Crystal record: Pd4In3Sn3 (P3m1)

Pd4In3Sn3 was built from Au4In3Sn3 (P3m1) by replacing Au by Pd.

We optimised the atoms and lattice with plane-wave r2SCAN in VASP, keeping the symmetry. For comparison we relaxed it with PBEsol (Quantum ESPRESSO) and the machine-learned potential PET-OMat-S.

Computing times, on virtual CPUs of a shared Intel Xeon server
Method | k-points | One run
r2SCAN (VASP) | 8×8×3 | not given
PBEsol (Quantum ESPRESSO) | 8×8×3 | 7.5 min on 8 CPUs
PET-OMat-S | n/a | under 1 s on 1 CPU
One run is the wall time to compute the 10-atom cell from scratch, at fixed geometry with those k-points, plus any analysis of its bands, orbitals and charges, which differs between methods.

In a related crystal, the density of states at E_F still moved on a denser k-mesh. The density of states is a broadened average over interpolated bands, and can be 20% or more from the value at the Fermi level itself.

The crystal is trigonal (P3m1). Its primitive cell in extended XYZ format, in Å:
10
Lattice="4.2635 0 0 -2.1317 3.6923 0 0 0 13.5591" pbc="T T T"
In 0 0 5.755
In 0 0 10.747
In 0 2.462 12.472
Sn 0 2.462 3.957
Sn 2.132 1.231 1.424
Sn 2.132 1.231 8.247
Pd 0 0 0.086
Pd 0 0 2.855
Pd 0 2.462 6.832
Pd 0 2.462 9.584

Property | r2SCAN | PBEsol | PET-OMat-S
Formation energy (eV/atom) | −0.433 | −0.444 | −0.411
Volume per atom (Å³) | 21.34 | 20.78 | 22.12
Bulk modulus (GPa) | n/a | n/a | 77
Density of states at E_F (states/eV per atom) | 0.34 | 0.35 | n/a

It has no band gap in r2SCAN.

At 0 K, PET-OMat-S finds no imaginary vibration in a supercell of 40 atoms.